Relaxed structures: Hf3TiC4

In Hf3TiC4, one Hf atom in 12 (site 2 of 2) was replaced by Zr or Nb. All runs used one cell of 32 atoms, in which the atoms and the lattice relaxed.

Hf3TiC4 (P-1), relaxed in PBEsol:
{"group": "P-1", "cell": {"a": 3.211, "b": 5.552, "c": 5.556, "alpha": 99.57, "beta": 90.01, "gamma": 106.8}, "sites": [["C", "2i", 0.1208, 0.2417, 0.3796], ["C", "2i", 0.3767, 0.7534, 0.1317], ["Hf", "1a", 0, 0, 0], ["Hf", "2i", 0.2502, 0.5004, 0.7477], ["Ti", "1f", 0.5, 0, 0.5]]}

Zr substituting for Hf (site 2 of 2) in Hf3TiC4 (P-1), 1 in 12, relaxed in PBEsol:
32
Lattice="4.3533 -1.6074 5.4778 5.32 4.8212 0.0003 -6.286 1.606 5.4757" pbc="T T T"
C 3.88 3.215 0.721
Hf 2.415 1.608 1.38
C 0.915 0 2.068
C 0.92 3.213 2.079
Ti -0.484 1.608 2.74
Ti 4.837 3.215 2.738
C 3.443 1.617 3.394
C 3.434 4.821 3.399
Zr 1.94 0 4.095
Hf -3.38 1.606 4.095
Hf 1.939 3.216 4.095
C 0.465 1.615 4.76
C 5.785 3.206 4.76
C 0.473 4.82 4.755
Hf -0.968 0 5.478
Hf 4.353 1.605 5.48
Hf -0.969 3.216 5.478
C 2.919 -0.001 6.212
C -2.406 1.607 6.198
C 2.914 3.213 6.198
Hf 1.447 1.607 6.861
Hf 6.767 3.213 6.861
Hf 1.448 4.819 6.856
C -0.047 -0.001 7.556
C -0.047 3.213 7.555
Ti -1.447 1.606 8.213
Ti 3.871 3.211 8.215
C 2.467 1.606 8.876
C 2.477 4.809 8.869
Hf 0.972 3.211 9.572
C -0.494 1.605 10.231
Hf 3.388 4.819 10.951

Nb substituting for Hf (site 2 of 2) in Hf3TiC4 (P-1), 1 in 12, relaxed in PBEsol:
32
Lattice="4.3385 -1.6022 5.4572 5.3016 4.8073 0.001 -6.2648 1.6027 5.4558" pbc="T T T"
Hf -0.001 0.003 0.004
C 3.871 3.206 0.721
Hf 2.405 1.601 1.38
C 0.928 -0.001 2.102
C 0.913 3.204 2.071
Ti -0.48 1.603 2.727
Ti 4.821 3.204 2.73
C 3.401 1.579 3.396
C 3.427 4.806 3.383
Nb 1.926 0 4.077
Hf -3.368 1.603 4.08
Hf 1.934 3.202 4.079
C 0.49 1.579 4.724
C 5.792 3.227 4.727
C 0.47 4.807 4.739
Hf -0.961 0 5.455
Hf 4.338 1.604 5.453
Hf -0.959 3.201 5.455
C 2.893 0.002 6.147
C -2.397 1.602 6.18
C 2.904 3.204 6.174
Hf 1.443 1.6 6.829
Hf 6.746 3.208 6.83
Hf 1.442 4.809 6.839
C -0.048 0 7.526
C -0.047 3.206 7.531
Ti -1.451 1.602 8.188
Ti 3.858 3.207 8.188
C 2.462 1.602 8.841
C 2.438 4.833 8.856
Hf 0.973 3.208 9.538
C -0.494 1.605 10.196
